NaAg2SbTe4 (I-42m)

This crystal was derived from KAg2SbTe4 (I-42m; itself made from KAg2SbS4 by substitution) by replacing K by Na.

We optimised the atoms and lattice with plane-wave PBEsol in VASP, keeping the symmetry. We then ran the hybrid HSE06@PBE (GPAW) on the result. For comparison we relaxed it with the machine-learned potential PET-OMAD-S.

Computing times, on virtual CPUs of a shared server
Method | k-points | One run
PBEsol (VASP) | 8×8×8 | not given
HSE06@PBE (GPAW) | 4×4×4 | 5.5 min on 6 CPUs
PET-OMAD-S | n/a | under 1 s on 1 CPU
One run is the wall time to compute the 8-atom cell from scratch, at fixed geometry with those k-points, plus any analysis of its bands, orbitals and charges, which differs between methods.

Spin-orbit coupling is left out of the properties listed below, though the crystal holds Te.

The crystal is tetragonal, I-42m (No. 121), with a = 6.836 Å, c = 11.743 Å. Its sites are Na 2a (0, 0, 0); Ag 4d (0, 1/2, 1/4); Sb 2b (0, 0, 1/2); Te 8i (0.270, 0.270, 0.1410). Na has 4 Te at 3.09 Å; Ag has 4 Te at 2.74 Å; Sb has 4 Te at 2.77 Å.

Method | Band gap (eV) | Formation energy (eV/atom) | Volume per atom (Å³)
PBEsol | 0.16 | −0.119 | 34.30
HSE06@PBE | 0.85 | n/a | n/a
PET-OMAD-S | n/a | −0.103 | 34.29

The PBEsol gap is so narrow that the bands may be crossed or inverted.

At 0 K, PET-OMAD-S finds a vibration that is very soft or unstable.